Relaxed structures: InI

Sheets with different numbers of (010) layers were taken from layered InI, stacked as in the bulk. Each sheet stands free in vacuum, and its atoms and in-plane lattice relaxed.

InI (Cmcm), relaxed in rev-vdW-DF2 (VASP):
{"group": "Cmcm", "cell": {"a": 4.786, "b": 12.79, "c": 4.84}, "sites": [["I", "4c", 0, 0.1442, 0.25], ["In", "4c", 0, 0.3985, 0.25]]}

A sheet of InI (Cmcm), 1 layer, relaxed in rev-vdW-DF2 (VASP):
4
Lattice="4.8672 0 0 0 4.8672 0 0 0 16.7581" pbc="T T F"
In 3.65 2.434 6.576
I 1.217 0 6.956
I 3.65 2.434 9.802
In 1.217 0 10.182

A sheet of InI (Cmcm), 2 layers, relaxed in rev-vdW-DF2 (VASP):
8
Lattice="4.8442 0 0 0 4.8248 0 0 0 23.2855" pbc="T T F"
In 3.633 2.412 6.607
I 1.211 0 7.088
I 3.633 2.412 9.832
In 1.211 0 10.338
In 3.633 0 12.948
I 1.211 2.412 13.454
I 3.633 0 16.197
In 1.211 2.412 16.679

A sheet of InI (Cmcm), 3 layers, relaxed in rev-vdW-DF2 (VASP):
12
Lattice="4.8419 0 0 0 4.812 0 0 0 29.813" pbc="T T F"
In 3.631 2.406 6.678
I 1.21 0 7.167
I 3.631 2.406 9.905
In 1.21 0 10.417
In 3.631 0 13.014
I 1.21 2.406 13.553
I 3.631 0 16.26
In 1.21 2.406 16.799
In 3.631 2.406 19.396
I 1.21 0 19.908
I 3.631 2.406 22.646
In 1.21 0 23.135
